Trigonal Li2ScAlO4 from first principles

This crystal was built from CuAlO2 (R-3m) by making a 2 + 2 superlattice of Al and Sc (0001) planes, then replacing Cu by Li.

Method
Structure relaxed by r2SCAN in the program VASP. Also run on that structure: the hybrid HSE06 (VASP). Relaxed separately: PBEsol (VASP).

Computing times, on virtual CPUs of a shared Intel Xeon server
Method | k-points | One run
r2SCAN (VASP) | 9×9×9 | 5 min on 12 CPUs
PBEsol (VASP) | 9×9×9 | 5.3 min on 2 CPUs
MS-B86bl (VASP) | 9×9×9 | 8.1 min on 6 CPUs
mBJ (VASP) | 9×9×9 | 8.3 min on 4 CPUs
HSE06 (VASP) | 5×5×5 | 58 min on 16 CPUs
One run is the wall time to compute the 16-atom cell from scratch, at fixed geometry with those k-points, plus any analysis of its bands, orbitals and charges, which differs between methods.

A machine-learned potential finds that this structure, once disturbed, distorts and gains at least 162 meV per atom.

Properties
Property | Method and value
Band gap (eV) | r2SCAN gives 3.99, HSE06 gives 4.90, PBEsol gives 3.32
Formation energy (eV/atom) | r2SCAN gives −2.878, PBEsol gives −2.707
Volume per atom (Å³) | r2SCAN gives 11.16, PBEsol gives 11.13
Harmonic-mean electron mass (m_e) | r2SCAN gives 0.599, PBEsol gives 0.548
Harmonic-mean hole mass (m_e) | r2SCAN gives 1.10, PBEsol gives 1.05

In r2SCAN the gap is direct; the valence edge is mainly O p; the conduction edge is mainly O s and Al s. mBJ in the program VASP disagrees on the harmonic-mean electron mass, giving 1.701 m_e.

Stability
At 0 K, the machine-learned potential SevenNet-l3i5 finds it unstable, with imaginary vibration at the zone centre (down to 176i cm⁻¹).

Structure
data_Li2ScAlO4
_symmetry_space_group_name_H-M 'R-3m'
_symmetry_Int_Tables_number 166
_cell_length_a 3.037
_cell_length_b 3.037
_cell_length_c 67.051
_cell_angle_alpha 90
_cell_angle_beta 90
_cell_angle_gamma 120
loop_
_atom_site_label
_atom_site_fract_x
_atom_site_fract_y
_atom_site_fract_z
O1 0 0 0.2263
O2 0 0 0.0264
O3 0 0 0.2789
O4 0 0 0.4738
Sc1 0 0 0.1238
Al1 0 0 0.3738
Li1 0 0 0.2525
Li2 0 0 0
Li3 0 0 0.5

Sc has 6 O at 2.08 Å; Al has 6 O at 1.99 Å.